Monoclinic Hf5Au from first principles

Hf5Au was derived from V5Pt (C2/m) by replacing V by Nb, then replacing Pt by Au, then replacing Nb by Hf.

How was it computed?
The geometry is from r2SCAN (our DFT code, 500 eV cutoff) under symmetry constraints. Single-point runs followed with the hybrid HSE06 (our DFT code). Values from PBEsol (our DFT code) and the machine-learned potential PET-MAD-S 1.6 follow a separate relaxation.

Computing times, on virtual CPUs of a shared AMD EPYC server
Method | k-points | One run
r2SCAN (our DFT code) | 12×12×7 | 1.7 min on 4 CPUs
r2SCAN (VASP) | 12×12×7 | not given
PBEsol (our DFT code) | 12×12×7 | 98 s on 2 CPUs
HSE06 (our DFT code) | 10×10×6 | 2.1 min on 16 CPUs
PET-MAD-S 1.6 | n/a | under 1 s on 1 CPU
One run is the wall time to compute the 6-atom cell from scratch, at fixed geometry with those k-points, plus any analysis of its bands, orbitals and charges, which differs between methods.

The cell's proportions changed by 33% as it relaxed. HSE06 tends to make a metal's bands too wide and its moments too large, so a GGA is often nearer to measurement. The density of states is a broadened average over interpolated bands, and can be 20% or more from the value at the Fermi level itself.

Where are the atoms?
data_Hf5Au
_symmetry_space_group_name_H-M 'C2/m'
_symmetry_Int_Tables_number 12
_cell_length_a 10.761
_cell_length_b 3.251
_cell_length_c 7.9
_cell_angle_alpha 90
_cell_angle_beta 112.72
_cell_angle_gamma 90
loop_
_atom_site_label
_atom_site_fract_x
_atom_site_fract_y
_atom_site_fract_z
Hf1 0 0 0
Hf2 0.6519 0 0.3472
Hf3 0.3237 0 0.1743
Au1 0 0 0.5

What is known of its stability?
At 0 K, PBEsol finds no imaginary vibration at the zone centre, though PET-MAD-S 1.6 finds a vibration that is very soft or unstable.

What does the calculation predict?
Property | r2SCAN | HSE06 | PBEsol | PET-MAD-S 1.6
Formation energy (eV/atom) | −0.133 | n/a | −0.151 | −0.150
Volume per atom (Å³) | 21.25 | n/a | 20.55 | 21.26
Bulk modulus (GPa) | n/a | n/a | n/a | 101
Density of states at E_F (states/eV per atom) | 1.13 | 0.90 | 1.12 | n/a
Highest phonon at Γ (cm⁻¹) | n/a | n/a | 149 | 143

It has no band gap in r2SCAN, and the states at the Fermi level are mainly Hf d. It has none in HSE06 either.